Relaxed structures: Ti2SiGe

Films of Ti2SiGe with (010) faces were cut to different thicknesses. Each has the bulk's composition, and bare surfaces. Indices refer to the conventional cell of the ordered crystal (C2/m). The in-plane lattice was held at the bulk's, and all atoms relaxed.

The (010) surface of Ti2SiGe (C2/m), 3.6 Å film, relaxed in PBEsol (VASP):
8
Lattice="7.5269 0.0084 0 -0.3749 4.3662 0 0 0 14.8139" pbc="T T F"
Ge 5.626 0.228 6.266
Ti -0.032 2.14 6.427
Ti 3.382 2.674 6.427
Si 1.863 0.224 6.677
Si 5.439 2.411 8.137
Ti 7.333 0.495 8.387
Ti 3.544 4.327 8.387
Ge 1.675 2.407 8.548

The (010) surface of Ti2SiGe (C2/m), 5.4 Å film, relaxed in PBEsol (VASP):
12
Lattice="7.5269 0.0084 0 -0.3749 4.3662 0 0 0 16.6278" pbc="T T F"
Ge 5.626 0.228 6.379
Si 1.863 0.224 6.479
Ti 3.559 2.427 6.548
Ti 7.318 2.395 6.548
Ti 3.752 0.24 8.314
Ti 7.501 0.216 8.314
Ge 1.675 2.407 8.314
Si 5.439 2.411 8.314
Si 1.863 0.224 10.149
Ti 3.559 2.427 10.08
Ti 7.318 2.395 10.08
Ge 5.626 0.228 10.249

The (010) surface of Ti2SiGe (C2/m), 7.3 Å film, relaxed in PBEsol (VASP):
16
Lattice="7.5269 0.0084 0 -0.3749 4.3662 0 0 0 18.4416" pbc="T T F"
Si 1.863 0.224 6.42
Ge 5.626 0.228 6.416
Ti -0.077 2.33 6.499
Ti 3.427 2.483 6.499
Si 5.439 2.411 8.162
Ti 0.051 0.199 8.374
Ti 3.675 0.248 8.374
Ge 1.675 2.407 8.367
Ge 5.626 0.228 10.074
Ti 3.627 2.386 10.068
Ti 7.251 2.436 10.068
Si 1.863 0.224 10.279
Ti 3.874 0.152 11.942
Ti 7.378 0.304 11.942
Ge 1.675 2.407 12.026
Si 5.439 2.411 12.022
